Ag2GaBSe2S2 (C2)

Ag2GaBSe2S2 was modelled from Ag2GaBS4 (I-4) by replacing 50% of the S by Se in an ordered pattern.

How was it computed?
We optimised the atoms and lattice with plane-wave r2SCAN in our DFT code, keeping the symmetry. For comparison we relaxed it with the hybrid HSE06 (our DFT code) and PBEsol (our DFT code).

Computing times, on virtual CPUs of a shared Intel Xeon server
Method | k-points | One run
r2SCAN (our DFT code) | 6×6×6 | 3.1 min on 2 CPUs
PBEsol (our DFT code) | 6×6×6 | 2.5 min on 1 CPU
mBEEF (VASP) | 6×6×6 | not given
r2SCAN+D3(BJ) (our DFT code) | 6×6×6 | 2.3 min on 1 CPU
DD-r2SCANH (our DFT code) | 4×4×4 | 3.5 min on 2 CPUs
HSE06 (our DFT code) | 3×3×3 | 2.6 min on 1 CPU
One run is the wall time to compute the 8-atom cell from scratch, at fixed geometry with those k-points, plus any analysis of its bands, orbitals and charges, which differs between methods. One run of DD-r2SCANH (our DFT code) leaves out the run for its permittivity. Semilocal runs correct the energies, forces and stresses of HSE06 (our DFT code) for a coarse k-mesh, and a single run's time leaves them out.

The formation energy's elemental references include the S8 molecule. The HSE06 k-mesh is coarse, which can put its gap about 0.05 eV off.

What does the calculation predict?
Property | Method and value
Band gap (eV) | r2SCAN gives 1.68, HSE06 gives 2.31, PBEsol gives 1.14
Formation energy (eV/atom) | r2SCAN gives −0.417, HSE06 gives −0.423, PBEsol gives −0.324
Volume per atom (Å³) | r2SCAN gives 20.28, HSE06 gives 20.41, PBEsol gives 19.72
Harmonic-mean electron mass (m_e) | r2SCAN gives 0.174, HSE06 gives 0.181
Harmonic-mean hole mass (m_e) | r2SCAN gives 0.76, HSE06 gives 0.74
Long-wavelength refractive index | r2SCAN gives 2.71, PBEsol gives 2.96

In r2SCAN the gap is indirect; the valence edge is mainly S p, Se p and Ag d.

What is known of its stability?
At 0 K, r2SCAN finds a vibration that is very soft or unstable, though HSE06 finds no imaginary vibration at the zone centre.

Where are the atoms?
The crystal is monoclinic (C2). Its primitive cell in extended XYZ format, in Å:
8
Lattice="-2.9522 2.7998 4.909 2.9522 -2.7998 4.909 2.951 2.7988 -4.909" pbc="T T T"
B -0.001 2.799 2.538
Se 1.655 -1.129 6.25
Se 1.296 3.928 1.341
S 1.901 1.232 -1.335
S 1.05 1.567 3.574
Ga 0 0 4.907
Ag 0 0 9.576
Ag 2.952 0 2.604